Monoclinic CaCdC4N4S4 from first principles

CaCdC4N4S4 was modelled from CaC2N2S2 (C2/c) by replacing 50% of the Ca by Cd in an ordered pattern.

Structure relaxed by r2SCAN in the program VASP. Also run on that structure: the hybrid HSE06 (Quantum ESPRESSO). Relaxed separately: PBEsol (VASP).

Computing times, on virtual CPUs of a shared AMD EPYC server
Method | k-points | One run
r2SCAN (VASP) | 5×5×3 | not given
PBEsol (VASP) | 5×5×3 | not given
GLLB-SC (GPAW) | 5×5×3 | 12 min on 2 CPUs
TASK (VASP) | 5×5×3 | not given
HSE06 (Quantum ESPRESSO) | 3×3×2 | not given
HSEsol (VASP) | 3×3×2 | not given
One run is the wall time to compute the 14-atom cell from scratch, at fixed geometry with those k-points, plus any analysis of its bands, orbitals and charges, which differs between methods. Semilocal runs correct the energies, forces and stresses of HSEsol (VASP) for a coarse k-mesh, and a single run's time leaves them out.

The cell's proportions changed by 67% as it relaxed. The formation energy's elemental references include diamond-cubic C and the S8 molecule.

data_CaCdC4N4S4
_symmetry_space_group_name_H-M 'C2'
_symmetry_Int_Tables_number 5
_cell_length_a 13.993
_cell_length_b 5.533
_cell_length_c 7.137
_cell_angle_alpha 90
_cell_angle_beta 98.83
_cell_angle_gamma 90
loop_
_atom_site_label
_atom_site_fract_x
_atom_site_fract_y
_atom_site_fract_z
C1 0.3899 0.1032 0.1331
C2 0.1035 0.3965 0.3746
N1 0.4346 0.283 0.1764
N2 0.0625 0.2115 0.3328
S1 0.3406 0.148 0.5778
S2 0.3286 0.8619 0.078
Cd1 0 0.8945 0.5
Ca1 0 0.0973 0

At 0 K, PBEsol finds no imaginary vibration at the zone centre.

Property | r2SCAN | HSE06 | PBEsol
Band gap (eV) | 3.29 | 3.89 | 2.86
Formation energy (eV/atom) | −0.271 | n/a | −0.142
Volume per atom (Å³) | 19.50 | n/a | 19.06
Mean static permittivity | n/a | n/a | 6.3
Bulk modulus (GPa) | 15 | n/a | 12
Mean electronic permittivity | n/a | n/a | 3.61

In r2SCAN the valence edge is mainly S p; the conduction edge is mainly Cd s and C p. Local-orbital PBEsol+D3(BJ) in the program SIESTA disagrees on the volume per atom, giving 17.61 Å³.